Relaxed structures: Mg2P2O7

The amount of Ge in Mg2P2O7 was varied, by putting it in place of one P atom in cells of 33 and 22 atoms. In each cell the atoms and the lattice relaxed.

Ge substituting for P in Mg2P2O7 (C2/m), 16.7% Ge, spin-polarized, relaxed in PBEsol (VASP):
33
Lattice="-5.3674 0 -4.4689 -4.2707 4.1907 4.488 4.2707 4.1907 -4.488" pbc="T T T"
O -1.029 4.191 -8.759
O -0.361 2.922 -5.746
O -0.361 5.459 -5.746
O -4.371 4.191 -5.414
O 2.119 4.191 -5.425
P -0.603 4.191 -4.904
O -2.129 4.191 -4.503
P -3.647 4.191 -4.065
P 2.767 4.191 -4.04
O 0.112 4.191 -3.552
O -3.886 2.916 -3.243
O 2.504 2.917 -3.223
O -3.886 5.466 -3.243
O 2.504 5.464 -3.223
O -0.807 1.462 -3.11
O -0.807 6.92 -3.11
Mg -5.864 2.592 -2.316
Mg -5.864 5.79 -2.316
Mg -2.658 1.612 -2.194
Mg 0.516 2.646 -2.221
Mg 0.516 5.736 -2.221
Mg -2.658 6.77 -2.194
O -7.944 2.915 -1.237
O -1.427 2.923 -1.217
O -5.514 4.191 -1.167
O -7.944 5.466 -1.237
O -1.427 5.459 -1.217
P -8.115 4.191 -0.415
P -1.732 4.191 -0.416
O -3.229 4.191 -0.066
Ge -4.942 4.191 0.479
O -7.261 4.191 0.884
O -1.008 4.191 0.943

Ge substituting for P in Mg2P2O7 (C2/m), 25% Ge, spin-polarized, relaxed in PBEsol (VASP) (doubtful):
22
Lattice="2.2146 -4.1982 4.4935 2.1203 4.103 4.4494 -6.5739 0.072 0.0651" pbc="T T T"
Ge -1.72 0.107 0.483
O -4.217 0.049 0.994
Mg -3.769 -1.576 2.269
Mg -3.894 1.573 2.365
O 0.693 -1.37 3.174
O 0.756 1.179 3.183
O -2.548 -2.927 3.291
O -3.381 -0.049 3.576
O -3.274 2.965 3.571
P 0.469 -0.092 3.99
O -1.073 -0.027 4.346
O 2.25 -3.559 4.875
P -2.563 -0.03 4.867
O 1.178 -0.112 5.349
O -2.773 -1.294 5.706
O -2.788 1.222 5.706
O 0.272 2.732 5.852
O 0.179 -2.704 6.027
Mg 1.903 -1.711 6.493
Mg 1.505 1.405 6.716
O 2.074 -0.166 7.8
P -0.866 0.095 8.753
